Crystal record: Zn5HgSiO8 (Immm)

Zn5HgSiO8 was modelled from Cd6SnO8 (Fm-3m) by replacing 83.3% of the Cd by Zn in an ordered pattern, then replacing Sn by Si, then replacing Cd by Hg.

We optimised the atoms and lattice with plane-wave r2SCAN in VASP, keeping the symmetry. We then ran the hybrid HSE06 (VASP) on the result. For comparison we relaxed it with PBEsol (VASP).

Computing times, on virtual CPUs of a shared Intel Xeon server
Method | k-points | One run
r2SCAN (VASP) | 7×7×7 | 4.2 min on 16 CPUs
PBEsol (VASP) | 7×7×7 | 2.9 min on 4 CPUs
TM (VASP) | 7×7×7 | 8.7 min on 8 CPUs
r2SCAN+D3(BJ) (VASP) | 7×7×7 | 9.6 min on 8 CPUs
HSE06 (VASP) | 4×4×4 | 42 min on 16 CPUs
One run is the wall time to compute the 15-atom cell from scratch, at fixed geometry with those k-points, plus any analysis of its bands, orbitals and charges, which differs between methods.

A machine-learned potential finds that this structure, once disturbed, distorts and gains at least 37 meV per atom. Spin-orbit coupling is left out of the properties listed below, though the crystal holds Hg. Optical values are for the mean permittivity over polarisations, from direct transitions, broadened by 0.1 eV or more, and lack excitons, local fields and phonons. They have a k-mesh of their own (10×10×10), which can leave them a few per cent off. For HSE06 they come from the transitions of r2SCAN, all moved by the difference between the direct gaps, which can jump by a few tenths of an eV where that gap changes its k-point or its bands. The onset of absorption is not the band gap. In tests on known crystals, it was typically 23% too low in PBEsol and 8% too low in r2SCAN, but 9% too high with the hybrid HSE06. In tests on transparent crystals, the index at 589 nm was typically 11% too high in PBEsol and 6% too high in r2SCAN, and 3 or 4% off with the hybrid HSE06.

{"space_group": "Immm (No. 71)", "abc_angstrom": [5.958, 6.264, 8.698], "angles": [90, 90, 90], "sites": [["O", "4j", 0.5, 0, 0.2336], ["O", "4i", 0, 0, 0.2142], ["O", "8n", 0.219, 0.1985, 0], ["Zn", "2b", 0.5, 0, 0], ["Zn", "8k", 0.25, 0.25, 0.25], ["Hg", "2d", 0, 0.5, 0], ["Si", "2a", 0, 0, 0]]}

Property | Method and value
Band gap (eV) | r2SCAN gives 0.37, HSE06 gives 1.42, PBEsol gives 0.00
Formation energy (eV/atom) | r2SCAN gives −1.578, PBEsol gives −1.453
Volume per atom (Å³) | r2SCAN gives 10.82, PBEsol gives 10.80
Onset of strong absorption (10 per μm), in eV | r2SCAN gives 3.24, HSE06 gives 4.08
Reflectance at 589 nm (%) | r2SCAN gives 14.9, HSE06 gives 12.4, PBEsol gives 18.4
Refractive index at 589 nm | r2SCAN gives 2.26, HSE06 gives 2.09, PBEsol gives 2.50

In r2SCAN the valence edge is mainly O p; the conduction edge is mainly Zn s and O s.

At 0 K, the machine-learned potential SevenNet-0 finds it unstable, with imaginary vibration at the zone centre (down to 26i cm⁻¹).